Relaxed structures: Na3Ca3AlP4

One point defect at a time was put into Na3Ca3AlP4: P-on-Al antisite; Ca vacancy; P interstitial. The perfect cell has 44 atoms. Its lattice was held, and the atoms relaxed.

Na3Ca3AlP4 (P63mc), relaxed in r2SCAN:
{"group": "P6_3mc", "cell": {"a": 9.158, "c": 7.024}, "sites": [["Al", "2b", "1/3", "2/3", 0.2917], ["Ca", "6c", 0.0519, 0.5259, 0.6713], ["Na", "6c", 0.1357, 0.2713, 0.0009], ["P", "2b", "1/3", "2/3", 0.9467], ["P", "6c", 0.1919, 0.3839, 0.3981]]}

Na3Ca3AlP4 (P63mc), relaxed in PBEsol:
{"group": "P6_3mc", "cell": {"a": 9.118, "c": 6.953}, "sites": [["Al", "2b", "1/3", "2/3", 0.2927], ["Ca", "6c", 0.0516, 0.5258, 0.6713], ["Na", "6c", 0.1356, 0.2712, 0.9992], ["P", "2b", "1/3", "2/3", 0.9453], ["P", "6c", 0.1917, 0.3834, 0.4]]}

A neutral P-on-Al antisite in Na3Ca3AlP4 (P63mc), 44-atom cell, relaxed in r2SCAN:
{"group": "P3m1", "cell": {"a": 9.158, "c": 14.047}, "sites": [["Al", "1b", "1/3", "2/3", 0.8534], ["Al", "1c", "2/3", "1/3", 0.1052], ["Al", "1c", "2/3", "1/3", 0.6026], ["Ca", "3d", 0.0512, 0.5256, 0.1587], ["Ca", "3d", 0.0552, 0.5276, 0.6668], ["Ca", "3d", 0.522, 0.0441, 0.4172], ["Ca", "3d", 0.526, 0.0519, 0.913], ["Na", "3d", 0.1341, 0.2681, 0.9999], ["Na", "3d", 0.1385, 0.2771, 0.5063], ["Na", "3d", 0.2711, 0.1355, 0.7487], ["Na", "3d", 0.2811, 0.1405, 0.2489], ["P", "1b", "1/3", "2/3", 0.0257], ["P", "1b", "1/3", "2/3", 0.3411], ["P", "1b", "1/3", "2/3", 0.5421], ["P", "1c", "2/3", "1/3", 0.2786], ["P", "1c", "2/3", "1/3", 0.775], ["P", "3d", 0.1906, 0.3812, 0.8042], ["P", "3d", 0.1972, 0.3943, 0.2953], ["P", "3d", 0.3832, 0.1916, 0.5492], ["P", "3d", 0.3851, 0.1925, 0.0509]]}

A neutral P-on-Al antisite in Na3Ca3AlP4 (P63mc), 44-atom cell, relaxed in PBEsol:
{"group": "P3m1", "cell": {"a": 9.118, "c": 13.905}, "sites": [["Al", "1b", "1/3", "2/3", 0.8523], ["Al", "1c", "2/3", "1/3", 0.1032], ["Al", "1c", "2/3", "1/3", 0.6041], ["Ca", "3d", 0.0501, 0.525, 0.1617], ["Ca", "3d", 0.0545, 0.5272, 0.6637], ["Ca", "3d", 0.5254, 0.0508, 0.4155], ["Ca", "3d", 0.5257, 0.0513, 0.9134], ["Na", "3d", 0.1342, 0.2685, 0.5021], ["Na", "3d", 0.1344, 0.2687, 0.9999], ["Na", "3d", 0.2686, 0.1343, 0.2503], ["Na", "3d", 0.2722, 0.1361, 0.7499], ["P", "1b", "1/3", "2/3", 0.0269], ["P", "1b", "1/3", "2/3", 0.3551], ["P", "1b", "1/3", "2/3", 0.5316], ["P", "1c", "2/3", "1/3", 0.2777], ["P", "1c", "2/3", "1/3", 0.7772], ["P", "3d", 0.1911, 0.3822, 0.8008], ["P", "3d", 0.1971, 0.3942, 0.3011], ["P", "3d", 0.3835, 0.1917, 0.5492], ["P", "3d", 0.3837, 0.1919, 0.0502]]}

A neutral Ca vacancy in Na3Ca3AlP4 (P63mc), 44-atom cell, relaxed in r2SCAN:
43
Lattice="9.1582 0 0 -4.5791 7.9312 0 0 0 14.0474" pbc="T T T"
Na 0.099 2.273 0.289
P -0.131 5.363 0.277
Na 2.66 6.709 0.289
P 2.75 1.412 0.587
P 4.732 4.844 0.587
P 6.55 1.506 0.78
Al 4.515 2.681 1.479
Ca -1.945 4.189 2.322
Ca -0.021 7.522 2.322
Na 1.884 1.349 3.315
Na 4.353 5.625 3.315
Na 7.269 1.091 3.601
P 4.644 2.606 3.893
P -2.041 6.466 4.198
P -0.107 3.066 4.338
P 1.87 6.491 4.338
Al -0.081 5.334 4.922
Ca 2.563 3.808 5.663
Ca 4.529 0.42 5.81
Ca 6.48 3.799 5.81
Na -0.017 2.16 7.042
Na -2.749 6.875 7.025
Na 2.7 6.866 7.042
P -0.05 5.316 7.402
P 2.611 1.552 7.749
P 4.54 4.894 7.749
P 6.509 1.529 7.753
Al 4.556 2.657 8.46
Ca -1.94 4.127 9.328
Ca 1.93 4.173 9.292
Ca 0.035 7.547 9.328
Na 7.394 1.019 10.52
Na 1.954 1.093 10.603
Na 4.61 5.692 10.603
P 4.662 2.596 10.901
P -1.898 6.383 11.176
P 0.05 3.012 11.257
P 1.996 6.382 11.257
Al 0.046 5.261 11.93
Ca 4.711 0.334 12.853
Ca 2.687 3.736 12.907
Ca 6.646 3.685 12.853
Na -2.75 6.875 13.919

A neutral Ca vacancy in Na3Ca3AlP4 (P63mc), 44-atom cell, relaxed in PBEsol:
43
Lattice="9.1177 0 0 -4.5588 7.8961 0 0 0 13.9052" pbc="T T T"
Na 0.106 2.275 0.337
P -0.14 5.345 0.286
Na 2.642 6.667 0.337
P 2.74 1.4 0.556
P 4.717 4.823 0.556
P 6.523 1.498 0.763
Al 4.497 2.667 1.453
Ca -1.952 4.174 2.299
Ca -0.032 7.5 2.299
Na 1.872 1.339 3.286
Na 4.335 5.605 3.286
Na 7.233 1.088 3.581
P 4.626 2.593 3.864
P -2.047 6.446 4.143
P -0.113 3.052 4.278
P 1.859 6.468 4.278
Al -0.088 5.315 4.858
Ca 2.542 3.796 5.602
Ca 4.506 0.416 5.751
Ca 6.452 3.786 5.751
Na -0.019 2.148 6.974
Na -2.738 6.845 6.978
Na 2.689 6.839 6.974
P -0.052 5.294 7.329
P 2.593 1.547 7.659
P 6.482 1.522 7.66
P 4.516 4.877 7.659
Al 4.535 2.646 8.368
Ca -1.93 4.102 9.232
Ca 1.922 4.155 9.194
Ca 0.041 7.517 9.232
Na 7.375 1.006 10.42
Na 1.955 1.088 10.517
Na 4.594 5.659 10.517
P 4.653 2.578 10.802
P -1.888 6.354 11.042
P 0.055 2.992 11.133
P 1.995 6.353 11.133
Al 0.048 5.236 11.801
Ca 4.703 0.322 12.722
Ca 6.632 3.662 12.722
Ca 2.676 3.719 12.771
Na -2.743 6.848 13.775

A neutral P interstitial in Na3Ca3AlP4 (P63mc), 44-atom cell, spin-polarized, relaxed in r2SCAN:
45
Lattice="9.1582 0 0 -4.5791 7.9312 0 0 0 14.0474" pbc="T T T"
P -0.02 5.31 0.348
P 2.649 1.525 0.642
P 4.592 4.891 0.642
P 6.532 1.527 0.77
Al 4.548 2.673 1.452
Ca -1.952 4.074 2.251
Ca 1.895 4.204 2.293
Ca 0.084 7.601 2.251
Na 1.733 1.125 3.303
Na 4.48 5.884 3.303
Na 7.248 1.114 3.81
P 4.519 2.689 3.875
P -1.905 6.398 4.012
P -0.025 3.113 4.173
P 1.88 6.412 4.173
Al 0.021 5.286 4.988
P -3.349 7.232 5.36
Ca 2.638 3.775 5.807
Ca 4.276 0.365 5.889
Ca 6.411 4.062 5.889
Na -0.021 1.977 6.787
Na 2.866 6.977 6.787
P -0.15 5.385 7.371
P 6.457 1.57 7.668
P 2.56 1.641 7.858
P 4.448 4.91 7.858
Na -2.803 6.917 8.049
Al 4.536 2.68 8.537
Ca -1.923 4.055 9.344
Ca 1.853 4.228 9.25
Ca 0.115 7.586 9.344
Na 7.43 1.008 10.446
Na 1.973 1.168 10.665
Na 4.564 5.655 10.665
P 4.669 2.603 10.953
P -1.936 6.416 11.152
P 0.012 3.051 11.265
P 1.952 6.411 11.265
Al -0.009 5.304 11.974
Ca 4.645 0.409 12.84
Ca 6.556 3.72 12.84
Ca 2.644 3.771 12.824
Na 0.009 2.128 14.027
Na -2.649 6.828 14.006
Na 2.75 6.876 14.027

A neutral P interstitial in Na3Ca3AlP4 (P63mc), 44-atom cell, spin-polarized, relaxed in PBEsol:
45
Lattice="9.1177 0 0 -4.5588 7.8961 0 0 0 13.9052" pbc="T T T"
P -0.012 5.282 0.353
P 2.642 1.509 0.609
P 4.582 4.869 0.609
P 6.511 1.515 0.757
Al 4.532 2.658 1.424
Ca -1.938 4.04 2.229
Ca 0.1 7.57 2.229
Ca 1.9 4.178 2.265
Na 1.722 1.103 3.268
Na 4.474 5.87 3.268
P 4.498 2.678 3.839
Na 7.171 1.134 3.868
P -1.89 6.366 3.944
P -0.011 3.085 4.108
P 1.891 6.379 4.108
Al 0.03 5.257 4.918
P -3.294 7.176 5.363
Ca 2.629 3.757 5.738
Ca 4.202 0.34 5.824
Ca 6.374 4.103 5.824
Na -0.038 2.001 6.727
Na 2.816 6.944 6.727
P -0.158 5.366 7.297
P 6.414 1.572 7.553
P 2.524 1.638 7.767
P 4.411 4.908 7.767
Na -2.809 6.897 8.047
Al 4.508 2.672 8.431
Ca -1.921 4.029 9.244
Ca 1.837 4.214 9.151
Ca 0.118 7.561 9.244
Na 7.421 0.99 10.315
Na 1.975 1.169 10.594
Na 4.543 5.617 10.594
P 4.654 2.588 10.842
P -1.93 6.389 11.018
P 0.01 3.034 11.137
P 1.946 6.387 11.137
Al -0.011 5.281 11.843
Ca 4.641 0.404 12.708
Ca 6.539 3.691 12.708
Ca 2.629 3.757 12.694
Na 0.014 2.109 13.899
Na -2.622 6.788 13.875
Na 2.749 6.846 13.899
